Relaxed structures: Ta2O5

In Ta2O5, every O atom was replaced by S or Se. Each began in the structure of Ta2O5, and the atoms and the lattice relaxed within its symmetry.

Ta2S5 (Pmmn), relaxed in PBEsol (VASP):
{"group": "Pmmn", "origin": 2, "cell": {"a": 4.573, "b": 14.574, "c": 5.601}, "sites": [["S", "2a", 0.25, 0.25, 0.0285], ["S", "4e", 0.25, 0.1031, 0.5046], ["S", "4e", 0.25, 0.5706, 0.9787], ["Ta", "4e", 0.25, 0.0986, 0.8867]]}

Ta2S5 (Pmmn), relaxed in PBE (CP2K) (doubtful: it relaxed to a cell whose proportions differ from the given one's by over 8%):
{"group": "Pmmn", "origin": 2, "cell": {"a": 4.558, "b": 14.489, "c": 6.375}, "sites": [["S", "2a", 0.25, 0.25, 0.0543], ["S", "4e", 0.25, 0.1138, 0.569], ["S", "4e", 0.25, 0.5719, 0.9655], ["Ta", "4e", 0.25, 0.101, 0.9032]]}

Ta2Se5 (Pmmn), relaxed in PBEsol (VASP):
{"group": "Pmmn", "origin": 2, "cell": {"a": 4.751, "b": 15.278, "c": 5.982}, "sites": [["Se", "2a", 0.25, 0.25, 0.0344], ["Se", "4e", 0.25, 0.1033, 0.5072], ["Se", "4e", 0.25, 0.5713, 0.9671], ["Ta", "4e", 0.25, 0.0992, 0.8858]]}
